Crystal record: LiBa2TiO6 (Fm-3m)

LiBa2TiO6 was built from LiBa2RuO6 (Fm-3m) by replacing Ru by Ti.

How was it computed?
r2SCAN: meta-GGA DFT (our DFT code), gave the structure
HSE06: hybrid DFT (our DFT code), at the r2SCAN geometry

Computing times, on virtual CPUs of a shared AMD EPYC server
Method | k-points | One run
r2SCAN (our DFT code) | 6×6×6 | 32 s on 1 CPU
r2SCAN+SOC (VASP) | 6×6×6 | not given
r2SCAN+rVV10 (VASP) | 6×6×6 | not given
HSE06 (our DFT code) | 6×6×6 | 38 s on 6 CPUs
One run is the wall time to compute the 10-atom cell from scratch, at fixed geometry with those k-points, plus any analysis of its bands, orbitals and charges, which differs between methods.

A machine-learned potential finds that this structure, once disturbed, distorts and gains at least 11 meV per atom. HSE06 tends to make a metal's bands too wide and its moments too large, so a GGA is often nearer to measurement. The spins were started parallel, and another order may lie lower. A review of the runs doubts the spin moment per atom and formation energy from vdW-DF-C09 (SIESTA) and r2SCAN+rVV10 (VASP), as a missing or small moment may come from starting with too little spin, or none.

What does the calculation predict?
Formation energy (eV/atom): r2SCAN gives −2.399
Spin moment per atom (μB): r2SCAN gives 0.30, HSE06 gives 0.30
Volume per atom (Å³): r2SCAN gives 13.47

It has no band gap in r2SCAN, and the states at the Fermi level are mainly O p. It has none in HSE06 either. In ABINIT, PBEsol converged to another spin state. r2SCAN+rVV10 in the program VASP disagrees on the spin moment per atom, giving 0.00 μB. Local-orbital vdW-DF-C09 in the program SIESTA disagrees on the spin moment per atom, giving 0.00 μB.

What is known of its stability?
At 0 K, PBEsol in our DFT code finds no imaginary vibration at the zone centre, though the machine-learned potential MACE-MPA-0 finds it unstable, with imaginary vibration at the zone centre (down to 56i cm⁻¹).

Where are the atoms?
The crystal is cubic (Fm-3m). Its primitive cell in extended XYZ format, in Å:
10
Lattice="0 4.0686 4.0686 4.0686 0 4.0686 4.0686 4.0686 0" pbc="T T T"
Li 0 0 0
O 2.127 4.069 4.069
O 6.011 4.069 4.069
O 4.069 2.127 4.069
O 4.069 6.011 4.069
O 4.069 4.069 2.127
O 4.069 4.069 6.011
Ti 4.069 4.069 4.069
Ba 2.034 2.034 2.034
Ba 6.103 6.103 6.103